Trigonal Sb3GaAs4 from first principles

Sb3GaAs4 was derived from In3GaAs4 (R3m; itself made from InAs by substitution) by replacing In by Sb.

Structure relaxed by PBE in the program VASP. Relaxed separately: the machine-learned potential PET-MAD-S 1.6 and r2SCAN (VASP).

Computing times, on virtual CPUs of a shared server
Method | k-points | One run
PBE (VASP) | 9×9×9 | 4.1 min on 2 CPUs
r2SCAN (VASP) | 9×9×9 | 4.7 min on 16 CPUs
PET-MAD-S 1.6 | n/a | under 1 s on 1 CPU
One run is the wall time to compute the 8-atom cell from scratch, at fixed geometry with those k-points, plus any analysis of its bands, orbitals and charges, which differs between methods.

The cell's proportions changed by 61% as it relaxed. A machine-learned potential finds that this structure, once disturbed, distorts and gains at least 36 meV per atom.

data_Sb3GaAs4
_symmetry_space_group_name_H-M 'R3m'
_symmetry_Int_Tables_number 160
_cell_length_a 3.945
_cell_length_b 3.945
_cell_length_c 62.416
_cell_angle_alpha 90
_cell_angle_beta 90
_cell_angle_gamma 120
loop_
_atom_site_label
_atom_site_fract_x
_atom_site_fract_y
_atom_site_fract_z
Ga1 0 0 0.558
As1 0 0 0.9942
As2 0 0 0.2368
As3 0 0 0.5142
As4 0 0 0.755
Sb1 0 0 0.3037
Sb2 0 0 0.8238
Sb3 0 0 0.0644

Ga has 4 As at 2.40 to 2.73 Å; Sb has 3 As at 2.72 Å.

Property | PBE | PET-MAD-S 1.6 | r2SCAN
Band gap (eV) | 0.17 | n/a | 0.30
Formation energy (eV/atom) | 0.031 | 0.019 | 0.006
Volume per atom (Å³) | 35.05 | 32.86 | 33.95
Harmonic-mean electron mass (m_e) | n/a | n/a | 0.510
Harmonic-mean hole mass (m_e) | n/a | n/a | 0.25
Highest TO phonon at Γ (cm⁻¹) | 272 | 295 | n/a

Local-orbital PBEsol in the program SIESTA has no result, as it relaxes the crystal to another structure.

At 0 K, PBE finds a vibration that is very soft or unstable. In PBE it is unstable against its elements.